Crystal record: Mg3Cd2HgS6 (C2/m)

Mg3Cd2HgS6 was modelled from MgHgS2 (R-3m) by replacing 66.7% of the Hg by Cd in an ordered pattern.

How was it computed?
Structure relaxed by PBEsol in our DFT code. Also run on that structure: the hybrid HSE06 (Quantum ESPRESSO) and r2SCAN (GPAW).

Computing times, on virtual CPUs of a shared AMD EPYC server
Method | k-points | One run
PBEsol (our DFT code) | 4×4×4 | 26 s on 1 CPU
r2SCAN (GPAW) | 4×4×4 | not given
HLE17 (VASP) | 4×4×4 | not given
HSE06 (Quantum ESPRESSO) | 2×2×2 | not given
One run is the wall time to compute the 12-atom cell from scratch, at fixed geometry with those k-points, plus any analysis of its bands, orbitals and charges, which differs between methods.

Spin-orbit coupling is left out of the properties listed below, though the crystal holds Hg. The formation energy's elemental references include the S8 molecule.

Where are the atoms?
{"space_group": "C2/m (No. 12)", "abc_angstrom": [6.828, 11.784, 7.453], "angles": [90, 106.96, 90], "sites": [["Mg", "4g", 0, 0.3314, 0], ["Mg", "2a", 0, 0, 0], ["S", "4i", 0.3907, 0, 0.176], ["S", "8j", 0.3887, 0.334, 0.1766], ["Cd", "4h", 0, 0.1659, 0.5], ["Hg", "2d", 0, 0.5, 0.5]]}

Mg has 6 S at 2.59 to 2.61 Å.

What is known of its stability?
At 0 K, PBEsol finds it unstable against strain.

What does the calculation predict?
Property | Method and value
Band gap (eV) | PBEsol gives 1.40, HSE06 gives 2.42, r2SCAN gives 1.87
Formation energy (eV/atom) | PBEsol gives −0.782
Volume per atom (Å³) | PBEsol gives 23.90
Mean static permittivity | PBEsol gives 8.9
Harmonic-mean electron mass (m_e) | PBEsol gives 0.251, r2SCAN gives 0.291
Harmonic-mean hole mass (m_e) | PBEsol gives 1.04, r2SCAN gives 1.12

In PBEsol the gap is indirect; the valence edge is mainly S p; the conduction edge is mainly Cd s, S p and S s. PBEsol in the program GPAW has no result, as its relaxation didn't settle in 14 steps. r2SCAN in our DFT code has no result, as its relaxation didn't settle in 14 steps.